Relaxed structures: SnSiC2

One point defect at a time was put into SnSiC2: Si vacancy (site 1 of 3); Sn vacancy (site 2 of 3); Sn vacancy (site 3 of 3). The perfect cell has 36 atoms. Its lattice was held, and the atoms relaxed.

SnSiC2 (P3m1), relaxed in PBE (VASP):
{"group": "P3m1", "cell": {"a": 3.35, "c": 16.532}, "sites": [["C", "1a", 0, 0, 0.1153], ["C", "1a", 0, 0, 0.6335], ["C", "1b", "1/3", "2/3", 0.4832], ["C", "1b", "1/3", "2/3", 0.7843], ["C", "1c", "2/3", "1/3", 0.2975], ["C", "1c", "2/3", "1/3", 0.9328], ["Si", "1a", 0, 0, 0.5182], ["Si", "1b", "1/3", "2/3", 0.6695], ["Si", "1c", "2/3", "1/3", 0.8203], ["Sn", "1a", 0, 0, 0.9841], ["Sn", "1b", "1/3", "2/3", 0.3487], ["Sn", "1c", "2/3", "1/3", 0.1663]]}

A neutral Si vacancy (site 1 of 3) in SnSiC2 (P3m1), 36-atom cell, spin-polarized, relaxed in PBE (VASP):
{"group": "P31m", "cell": {"a": 5.802, "c": 16.532}, "sites": [["C", "1a", 0, 0, 0.491], ["C", "1a", 0, 0, 0.797], ["C", "2b", "1/3", "2/3", 0.4794], ["C", "2b", "1/3", "2/3", 0.7851], ["C", "3c", 0, 0.3299, 0.2975], ["C", "3c", 0, 0.3338, 0.9331], ["C", "3c", 0, 0.5723, 0.6271], ["C", "3c", 0, 0.6659, 0.1153], ["Si", "2b", "1/3", "2/3", 0.6704], ["Si", "3c", 0, 0.3337, 0.8194], ["Si", "3c", 0, 0.6544, 0.5185], ["Sn", "1a", 0, 0, 0.3535], ["Sn", "2b", "1/3", "2/3", 0.3476], ["Sn", "3c", 0, 0.3321, 0.1669], ["Sn", "3c", 0, 0.6672, 0.9841]]}

A neutral Sn vacancy (site 2 of 3) in SnSiC2 (P3m1), 36-atom cell, spin-polarized, relaxed in PBE (VASP):
{"group": "P31m", "cell": {"a": 5.802, "c": 16.532}, "sites": [["C", "1a", 0, 0, 0.4949], ["C", "1a", 0, 0, 0.7835], ["C", "2b", "1/3", "2/3", 0.4832], ["C", "2b", "1/3", "2/3", 0.7839], ["C", "3c", 0, 0.3177, 0.297], ["C", "3c", 0, 0.3334, 0.9321], ["C", "3c", 0, 0.6649, 0.6338], ["C", "3c", 0, 0.6666, 0.1142], ["Si", "1a", 0, 0, 0.6683], ["Si", "2b", "1/3", "2/3", 0.6691], ["Si", "3c", 0, 0.333, 0.8195], ["Si", "3c", 0, 0.6669, 0.5177], ["Sn", "2b", "1/3", "2/3", 0.3498], ["Sn", "3c", 0, 0.3312, 0.1672], ["Sn", "3c", 0, 0.6666, 0.9833]]}

A neutral Sn vacancy (site 3 of 3) in SnSiC2 (P3m1), 36-atom cell, spin-polarized, relaxed in PBE (VASP):
{"group": "P31m", "cell": {"a": 5.802, "c": 16.532}, "sites": [["C", "1a", 0, 0, 0.1265], ["C", "1a", 0, 0, 0.6333], ["C", "2b", "1/3", "2/3", 0.1146], ["C", "2b", "1/3", "2/3", 0.6329], ["C", "3c", 0, 0.3329, 0.4832], ["C", "3c", 0, 0.3333, 0.7834], ["C", "3c", 0, 0.665, 0.2978], ["C", "3c", 0, 0.6745, 0.9321], ["Si", "1a", 0, 0, 0.5181], ["Si", "2b", "1/3", "2/3", 0.5178], ["Si", "3c", 0, 0.3341, 0.6688], ["Si", "3c", 0, 0.6735, 0.8202], ["Sn", "2b", "1/3", "2/3", 0.9843], ["Sn", "3c", 0, 0.3321, 0.3488], ["Sn", "3c", 0, 0.6627, 0.1658]]}
